Computed properties of La6MgInC2 (P4/mmm)

This crystal was derived from La6CdInC2 (P4/mmm; itself made from Nd3InC by substitution) by replacing Cd by Mg.

How was it computed?
PBEsol: plane-wave DFT (VASP), gave the structure
SevenNet-0: machine-learned potential, relaxed for itself

Computing times, on virtual CPUs of a shared server
Method | k-points | One run
PBEsol (VASP) | 7×7×3 | 2.9 min on 4 CPUs
SevenNet-0 | n/a | under 1 s on 1 CPU
One run is the wall time to compute the 10-atom cell from scratch, at fixed geometry with those k-points, plus any analysis of its bands, orbitals and charges, which differs between methods.

The density of states is a broadened average over interpolated bands, and can be 20% or more from the value at the Fermi level itself. The formation energy's elemental references include diamond-cubic C.

Where are the atoms?
data_La6MgInC2
_symmetry_space_group_name_H-M 'P4/mmm'
_symmetry_Int_Tables_number 123
_cell_length_a 5.189
_cell_length_b 5.189
_cell_length_c 10.375
_cell_angle_alpha 90
_cell_angle_beta 90
_cell_angle_gamma 90
loop_
_atom_site_label
_atom_site_fract_x
_atom_site_fract_y
_atom_site_fract_z
C1 0.5 0.5 0.2509
Mg1 0 0 0
In1 0 0 0.5
La1 0 0.5 0.255
La2 0.5 0.5 0
La3 0.5 0.5 0.5

What does the calculation predict?
Property | PBEsol | SevenNet-0
Formation energy (eV/atom) | −0.179 | −0.271
Volume per atom (Å³) | 27.93 | 29.12
Bulk modulus (GPa) | n/a | 56
Density of states at E_F (states/eV per atom) | 1.10 | n/a

It has no band gap in PBEsol. PBE+D3(BJ) in the program GPAW has no result, as it didn't converge within the allowed steps.

What is known of its stability?
At 0 K, SevenNet-0 finds no imaginary vibration in a supercell of 40 atoms.